Relaxed structures: Ti3Al

In Ti3Al, one Ti atom in 18 was replaced by Na or In. All runs used one cell of 24 atoms, in which the atoms and the lattice relaxed.

Na substituting for Ti in Ti3Al (P63/mmc), 1 in 18, spin-polarized, relaxed in r2SCAN (our DFT code):
24
Lattice="5.7726 0 4.6689 -2.8939 5.0063 4.6783 -2.8939 -5.0063 4.6783" pbc="T T T"
Ti -1.524 -0.834 3.475
Ti 1.506 -0.817 3.452
Ti -0.007 1.684 3.499
Ti -1.429 -4.198 5.828
Na -0.006 -1.669 5.844
Al 2.927 -1.704 5.836
Ti -1.462 0.913 5.838
Ti 1.449 0.913 5.85
Al -0.006 3.334 5.844
Al -2.94 -1.704 5.852
Ti 4.283 0.833 5.853
Ti -2.89 3.312 5.868
Al -2.897 1.654 8.125
Al -0.009 -3.353 8.241
Ti 2.88 -3.334 8.178
Ti -4.301 -0.85 8.192
Ti -1.518 -0.817 8.236
Ti 1.511 -0.834 8.213
Ti -0.006 1.684 8.189
Al 2.88 1.681 8.178
Ti 1.394 4.156 8.174
Ti -0.016 -1.694 10.498
Ti -1.477 0.808 10.538
Ti 1.477 0.833 10.504

Na substituting for Ti in Ti3Al (P63/mmc), 1 in 18, spin-polarized, relaxed in PBEsol (our DFT code) (doubtful):
24
Lattice="5.7237 0 4.6272 -2.867 4.9434 4.6337 -2.867 -4.9434 4.6337" pbc="T T T"
Ti -1.499 -0.828 3.428
Ti 1.495 -0.815 3.421
Ti -0.011 1.656 3.469
Ti -1.445 -4.138 5.777
Al -2.916 -1.679 5.797
Al 2.908 -1.679 5.781
Na -0.004 -1.644 5.789
Ti 4.238 0.831 5.793
Ti -1.45 0.894 5.78
Ti 1.441 0.894 5.799
Ti -2.853 3.284 5.821
Al -0.004 3.304 5.789
Al -0.014 -3.314 8.144
Ti 2.858 -3.293 8.103
Ti -4.268 -0.847 8.114
Al -2.862 1.629 8.069
Ti 0.002 1.656 8.109
Al 2.858 1.66 8.103
Ti 1.393 4.097 8.099
Ti -1.504 -0.815 8.158
Ti 1.49 -0.828 8.151
Ti -0.023 -1.66 10.391
Ti -1.43 0.805 10.436
Ti 1.477 0.831 10.413

In substituting for Ti in Ti3Al (P63/mmc), 1 in 18, relaxed in r2SCAN (our DFT code):
24
Lattice="5.8319 0 4.646 -2.9183 4.9455 4.6489 -2.9183 -4.9455 4.6489" pbc="T T T"
Ti 1.523 -0.841 3.449
Ti -1.529 -0.866 3.451
Ti -0.048 1.644 3.495
Ti -1.459 -4.091 5.806
Al -2.971 -1.673 5.816
Al 2.967 -1.673 5.804
In -0.002 -1.621 5.81
Ti -1.476 0.879 5.805
Ti 1.472 0.879 5.815
Ti 4.312 0.855 5.809
Ti -2.894 3.305 5.838
Al -0.002 3.32 5.81
Ti 2.914 -3.35 8.133
Ti -4.328 -0.847 8.133
Al -2.903 1.636 8.1
Ti 0.044 1.644 8.125
Al 2.914 1.648 8.133
Ti 1.406 4.098 8.135
Al -0.019 -3.309 8.168
Ti 1.525 -0.866 8.169
Ti -1.527 -0.841 8.171
Ti -0.028 -1.64 10.431
Ti -1.464 0.854 10.463
Ti 1.516 0.855 10.456

In substituting for Ti in Ti3Al (P63/mmc), 1 in 18, relaxed in PBEsol (our DFT code):
24
Lattice="5.774 0 4.6181 -2.8883 4.9035 4.6198 -2.8883 -4.9035 4.6198" pbc="T T T"
Ti -1.513 -0.851 3.428
Ti 1.508 -0.829 3.428
Ti -0.047 1.627 3.472
Ti -1.449 -4.069 5.77
Al -2.94 -1.658 5.781
Al 2.938 -1.658 5.768
In -0.001 -1.61 5.774
Ti 4.274 0.844 5.773
Ti -1.457 0.873 5.769
Ti 1.455 0.873 5.779
Ti -2.866 3.28 5.802
Al -0.001 3.29 5.774
Al -0.016 -3.28 8.117
Ti 2.886 -3.324 8.083
Ti 1.511 -0.851 8.12
Ti -4.289 -0.837 8.085
Ti -1.51 -0.829 8.12
Al -2.874 1.623 8.051
Ti 0.045 1.627 8.076
Al 2.886 1.638 8.083
Ti 1.399 4.066 8.083
Ti -0.024 -1.624 10.366
Ti -1.441 0.835 10.398
Ti 1.498 0.844 10.393

In substituting for Ti in Ti3Al (P63/mmc), 1 in 18, relaxed in vdW-DF3-opt2 (Quantum ESPRESSO):
24
Lattice="5.7955 0 4.6375 -2.8996 4.9252 4.6398 -2.8996 -4.9252 4.6398" pbc="T T T"
Ti -1.516 -0.852 3.441
Ti 1.51 -0.828 3.441
Ti -0.047 1.633 3.486
Ti -1.456 -4.09 5.794
Al -2.952 -1.665 5.806
Al 2.949 -1.665 5.792
In -0.002 -1.62 5.799
Ti 4.293 0.846 5.798
Ti -1.46 0.873 5.792
Ti 1.457 0.873 5.805
Ti -2.876 3.296 5.827
Al -0.002 3.304 5.799
Ti 2.896 -3.339 8.118
Ti -4.308 -0.839 8.12
Al -2.885 1.63 8.084
Ti 0.044 1.633 8.111
Al 2.896 1.646 8.118
Ti 1.406 4.086 8.118
Al -0.018 -3.295 8.154
Ti 1.513 -0.852 8.157
Ti -1.513 -0.828 8.157
Ti -0.027 -1.629 10.411
Ti -1.446 0.835 10.444
Ti 1.5 0.846 10.437
